Relaxed structures: Mn6In2CN

Biaxial strain was applied to Mn6In2CN in the (001) plane. Positive strain is tensile. The atoms and the rest of the lattice relaxed, so that the only stress is the imposed one.

Mn6In2CN (P4/mmm), -0.5% biaxial strain in the (001) plane, spin-polarized, relaxed in PBEsol (Quantum ESPRESSO):
{"group": "P4/mmm", "cell": {"a": 3.82, "c": 7.704}, "sites": [["C", "1d", 0.5, 0.5, 0.5], ["In", "2g", 0, 0, 0.2519], ["Mn", "2e", 0, 0.5, 0.5], ["Mn", "2f", 0, 0.5, 0], ["Mn", "2h", 0.5, 0.5, 0.2467], ["N", "1c", 0.5, 0.5, 0]]}

Mn6In2CN (P4/mmm), -1% biaxial strain in the (001) plane, spin-polarized, relaxed in PBEsol (Quantum ESPRESSO):
{"group": "P4/mmm", "cell": {"a": 3.801, "c": 7.727}, "sites": [["C", "1d", 0.5, 0.5, 0.5], ["In", "2g", 0, 0, 0.2519], ["Mn", "2e", 0, 0.5, 0.5], ["Mn", "2f", 0, 0.5, 0], ["Mn", "2h", 0.5, 0.5, 0.2467], ["N", "1c", 0.5, 0.5, 0]]}

Mn6In2CN (P4/mmm), -1.5% biaxial strain in the (001) plane, spin-polarized, relaxed in PBEsol (Quantum ESPRESSO):
{"group": "P4/mmm", "cell": {"a": 3.782, "c": 7.751}, "sites": [["C", "1d", 0.5, 0.5, 0.5], ["In", "2g", 0, 0, 0.252], ["Mn", "2e", 0, 0.5, 0.5], ["Mn", "2f", 0, 0.5, 0], ["Mn", "2h", 0.5, 0.5, 0.2465], ["N", "1c", 0.5, 0.5, 0]]}

Mn6In2CN (P4/mmm), -1.5% biaxial strain in the (001) plane, other dimensions held, spin-polarized, relaxed in PBEsol (Quantum ESPRESSO):
{"group": "P4/mmm", "cell": {"a": 3.782, "c": 7.681}, "sites": [["C", "1d", 0.5, 0.5, 0.5], ["In", "2g", 0, 0, 0.2519], ["Mn", "2e", 0, 0.5, 0.5], ["Mn", "2f", 0, 0.5, 0], ["Mn", "2h", 0.5, 0.5, 0.247], ["N", "1c", 0.5, 0.5, 0]]}
